Relaxed structures: Hf3S4Te2

In Hf3S4Te2, one Hf atom in 9 (5-fold site) was replaced by Nb or Bi. All runs used one cell of 27 atoms, in which the atoms and the lattice relaxed.

Nb substituting for Hf (5-fold site) in Hf3S4Te2 (C2/m), 1 in 9, relaxed in r2SCAN+D3(BJ) (our DFT code):
27
Lattice="-2.7977 0 8.4222 -7.5579 -5.5253 0.0698 7.5579 -5.5253 -0.0698" pbc="T T T"
Te 2.158 -7.368 -0.02
Te 2.158 -3.682 -0.02
Te -5.387 -5.525 0.057
S -0.098 -9.199 2.537
S -0.098 -1.852 2.537
S -0.096 -5.525 2.56
Hf 1.637 -7.344 2.866
Hf -5.965 -5.525 2.909
Hf 1.637 -3.707 2.866
S -4.172 -7.37 3.107
S 3.415 -5.525 3.063
S -4.172 -3.681 3.107
S 1.385 -7.338 5.341
S 1.385 -3.713 5.341
S -6.186 -5.525 5.391
Hf -4.414 -7.377 5.584
Nb 3.156 -5.525 5.552
Hf -4.414 -3.673 5.584
S -2.713 -9.245 5.844
S -2.713 -1.806 5.844
S -2.703 -5.525 5.874
Te 2.565 -5.525 8.295
Hf -2.796 -9.218 8.408
Te -4.968 -7.382 8.438
Hf -2.804 -5.525 8.421
Te -4.968 -3.669 8.438
Hf -2.796 -1.832 8.408

Nb substituting for Hf (5-fold site) in Hf3S4Te2 (C2/m), 1 in 9, relaxed in rVV10 (our DFT code):
27
Lattice="-2.7582 0 8.4306 -7.6203 -5.5698 0.0136 7.6203 -5.5698 -0.0136" pbc="T T T"
Te -2.205 -7.439 0.031
Te -2.205 -3.7 0.031
S -0.1 -9.272 2.568
S -0.097 -5.57 2.589
S -0.1 -1.867 2.568
Hf 1.656 -7.403 2.9
Hf -6.012 -5.57 2.888
Hf 1.656 -3.737 2.9
S -4.182 -7.43 3.058
S 3.469 -5.57 3.072
S -4.182 -3.71 3.058
S 1.43 -7.399 5.399
S -6.196 -5.57 5.392
S 1.43 -3.74 5.399
Hf -4.391 -7.441 5.56
Nb 3.233 -5.57 5.584
Hf -4.391 -3.699 5.56
S -2.669 -9.321 5.821
S -2.661 -5.57 5.848
S -2.669 -1.818 5.821
Hf -2.758 -9.294 8.413
Te -0.563 -7.428 8.398
Te -8.17 -5.57 8.416
Hf -2.764 -5.57 8.424
Te 2.63 -5.57 8.381
Te -0.563 -3.711 8.398
Hf -2.758 -1.845 8.413

Nb substituting for Hf (5-fold site) in Hf3S4Te2 (C2/m), 1 in 9, relaxed in HSE06+D3(BJ) (our DFT code):
27
Lattice="-2.5653 0 8.2306 -7.2081 -5.4568 -0.0242 7.2081 -5.4568 0.0242" pbc="T T T"
Te -2.147 -7.29 0.005
Hf -0.007 -5.457 0.001
Te -2.147 -3.624 0.005
S -0.175 -9.077 2.524
S -0.175 -1.837 2.524
S -0.169 -5.457 2.552
Hf 1.577 -7.248 2.84
Hf -5.694 -5.457 2.786
Hf 1.577 -3.666 2.84
S -3.878 -7.276 2.955
S 3.371 -5.457 3.022
S -3.878 -3.638 2.955
S 1.331 -7.242 5.304
S -5.897 -5.457 5.257
S 1.331 -3.671 5.304
Hf -4.107 -7.281 5.416
Hf -4.107 -3.632 5.416
Nb 3.092 -5.457 5.501
S -2.417 -9.142 5.654
S -2.388 -5.457 5.69
S -2.417 -1.772 5.654
Hf -2.566 -9.109 8.21
Te -0.428 -7.279 8.218
Te -7.623 -5.457 8.21
Te 2.457 -5.457 8.185
Te -0.428 -3.635 8.218
Hf -2.566 -1.804 8.21

Nb substituting for Hf (5-fold site) in Hf3S4Te2 (C2/m), 1 in 9, relaxed in rev-vdW-DF2 (CP2K):
27
Lattice="-2.8242 0 8.3383 -7.6691 -5.4984 0.0559 7.6691 -5.4984 -0.0559" pbc="T T T"
Te -2.198 -7.343 0.058
Te -2.198 -3.654 0.058
S -0.086 -9.157 2.54
S -0.086 -1.839 2.54
S -0.089 -5.498 2.565
Hf 1.657 -7.31 2.85
Hf 1.657 -3.687 2.85
Hf -6.042 -5.498 2.871
S -4.239 -7.338 3.04
S 3.456 -5.498 3.005
S -4.239 -3.659 3.04
S 1.418 -7.31 5.326
S 1.418 -3.686 5.326
S -6.247 -5.498 5.354
Hf -4.462 -7.347 5.52
Nb 3.207 -5.498 5.494
Hf -4.462 -3.65 5.52
S -2.74 -9.196 5.758
S -2.738 -5.498 5.787
S -2.74 -1.801 5.758
Hf -2.828 -9.175 8.319
Te -0.636 -7.332 8.282
Te -8.293 -5.498 8.331
Hf -2.83 -5.498 8.336
Te 2.62 -5.498 8.285
Te -0.636 -3.664 8.282
Hf -2.828 -1.822 8.319

Bi substituting for Hf (5-fold site) in Hf3S4Te2 (C2/m), 1 in 9, relaxed in r2SCAN+D3(BJ) (our DFT code):
27
Lattice="-2.6959 0 8.6445 -7.4827 -5.6123 -0.0017 7.4827 -5.6123 0.0017" pbc="T T T"
Te -5.315 -5.612 0.041
Te 2.168 -7.467 0.05
Te 2.168 -3.758 0.05
Te 5.377 -5.612 0.161
S -0.064 -9.366 2.562
S -0.102 -5.612 2.566
S -0.064 -1.859 2.562
Hf 1.606 -7.475 2.963
Hf -5.871 -5.612 2.957
Hf 1.606 -3.749 2.963
S 3.318 -5.612 3.057
S -4.09 -7.478 3.161
S -4.09 -3.747 3.161
S 1.302 -7.671 5.407
S -6.073 -5.612 5.435
S 1.302 -3.553 5.407
Hf -4.302 -7.472 5.649
Hf -4.302 -3.753 5.649
Bi 3.131 -5.612 5.796
S -2.533 -9.189 6.12
S -2.614 -5.612 6.086
S -2.533 -2.035 6.12
Hf -2.676 -9.331 8.641
Te -4.857 -7.478 8.591
Hf -2.704 -5.612 8.638
Te -4.857 -3.747 8.591
Hf -2.676 -1.894 8.641

Bi substituting for Hf (5-fold site) in Hf3S4Te2 (C2/m), 1 in 9, relaxed in rVV10 (our DFT code):
27
Lattice="-2.6269 0 8.6534 -7.5084 -5.6809 -0.0695 7.5084 -5.6809 0.0695" pbc="T T T"
Te 2.196 -7.556 0.045
Te -5.314 -5.681 -0.034
Te 2.196 -3.806 0.045
Te 5.381 -5.681 0.251
S -0.064 -9.48 2.593
S -0.108 -5.681 2.601
S -0.064 -1.882 2.593
Hf -5.886 -5.681 2.926
Hf 1.616 -7.562 3.002
Hf 1.616 -3.8 3.002
S -4.071 -7.571 3.106
S 3.353 -5.681 3.064
S -4.071 -3.791 3.106
S -6.046 -5.681 5.428
S 1.343 -7.776 5.472
S 1.343 -3.585 5.472
Hf -4.246 -7.564 5.614
Hf -4.246 -3.797 5.614
Bi 3.212 -5.681 5.854
S -2.45 -9.29 6.095
S -2.544 -5.681 6.06
S -2.45 -2.072 6.095
Hf -2.604 -9.442 8.645
Te -4.813 -7.569 8.605
Hf -2.636 -5.681 8.643
Te -4.813 -3.792 8.605
Hf -2.604 -1.92 8.645

Bi substituting for Hf (5-fold site) in Hf3S4Te2 (C2/m), 1 in 9, relaxed in HSE06+D3(BJ) (our DFT code):
27
Lattice="-2.4457 0 8.4358 -7.1649 -5.5434 -0.1191 7.1649 -5.5434 0.1191" pbc="T T T"
Te -5.021 -5.543 -0.055
Te 2.149 -7.376 0.065
Te 2.149 -3.711 0.065
Te 5.078 -5.543 0.246
S -0.141 -9.25 2.558
S -0.171 -5.543 2.555
S -0.141 -1.837 2.558
Hf -5.619 -5.543 2.826
Hf 1.541 -7.385 2.943
Hf 1.541 -3.702 2.943
S -3.822 -7.386 2.983
S 3.269 -5.543 3.004
S -3.822 -3.701 2.983
S -5.779 -5.543 5.295
S 1.287 -7.57 5.38
S 1.287 -3.517 5.38
Hf -3.993 -7.383 5.461
Hf -3.993 -3.704 5.461
Bi 3.144 -5.543 5.71
S -2.211 -9.078 5.921
S -2.293 -5.543 5.881
S -2.211 -2.009 5.921
Hf -2.428 -9.218 8.433
Te -4.583 -7.386 8.364
Hf -2.449 -5.543 8.424
Te -4.583 -3.7 8.364
Hf -2.428 -1.869 8.433

Bi substituting for Hf (5-fold site) in Hf3S4Te2 (C2/m), 1 in 9, relaxed in rev-vdW-DF2 (CP2K):
27
Lattice="-2.6889 0 8.5742 -7.5396 -5.621 -0.0256 7.5396 -5.621 0.0256" pbc="T T T"
Te 2.19 -7.475 0.024
Te -5.353 -5.621 -0.016
Hf -0.008 -5.621 0
Te 2.19 -3.767 0.024
Te 5.424 -5.621 0.245
S -0.058 -9.382 2.565
S -0.101 -5.621 2.576
S -0.058 -1.86 2.565
Hf 1.617 -7.489 2.95
Hf -5.909 -5.621 2.914
Hf 1.617 -3.753 2.95
S 3.332 -5.621 3.004
S -4.12 -7.491 3.095
S -4.12 -3.751 3.095
S 1.321 -7.714 5.397
S -6.09 -5.621 5.398
S 1.321 -3.528 5.397
Hf -4.308 -7.475 5.586
Hf -4.308 -3.767 5.586
Bi 3.166 -5.621 5.783
S -2.516 -9.183 6.044
S -2.607 -5.621 6.013
S -2.516 -2.059 6.044
Te -4.867 -7.489 8.547
Te -4.867 -3.753 8.547
Hf -2.663 -9.339 8.565
Hf -2.663 -1.903 8.565
